Relaxed structures: RbZn4As3

In RbZn4As3, every Rb atom was replaced by Na, In or Hg. Each began in the structure of RbZn4As3, and the atoms and the lattice relaxed within its symmetry.

RbZn4As3 (P4/mmm), relaxed in PBEsol (VASP):
{"group": "P4/mmm", "cell": {"a": 4.123, "c": 10.266}, "sites": [["As", "1a", 0, 0, 0], ["As", "2h", 0.5, 0.5, 0.2942], ["Rb", "1b", 0, 0, 0.5], ["Zn", "4i", 0, 0.5, 0.1586]]}

RbZn4As3 (P4/mmm), relaxed in optB88-vdW (CP2K):
{"group": "P4/mmm", "cell": {"a": 4.224, "c": 10.421}, "sites": [["As", "1a", 0, 0, 0], ["As", "2h", 0.5, 0.5, 0.296], ["Rb", "1b", 0, 0, 0.5], ["Zn", "4i", 0, 0.5, 0.16]]}

NaZn4As3 (P4/mmm), unstable to distortion according to a learned potential, relaxed in PBEsol (VASP):
{"group": "P4/mmm", "cell": {"a": 4.062, "c": 9.819}, "sites": [["As", "1a", 0, 0, 0], ["As", "2h", 0.5, 0.5, 0.3147], ["Na", "1b", 0, 0, 0.5], ["Zn", "4i", 0, 0.5, 0.1679]]}

HgZn4As3 (P4/mmm), relaxed in optB88-vdW (CP2K):
{"group": "P4/mmm", "cell": {"a": 4.13, "c": 10.458}, "sites": [["As", "1a", 0, 0, 0], ["As", "2h", 0.5, 0.5, 0.3063], ["Hg", "1b", 0, 0, 0.5], ["Zn", "4i", 0, 0.5, 0.1667]]}
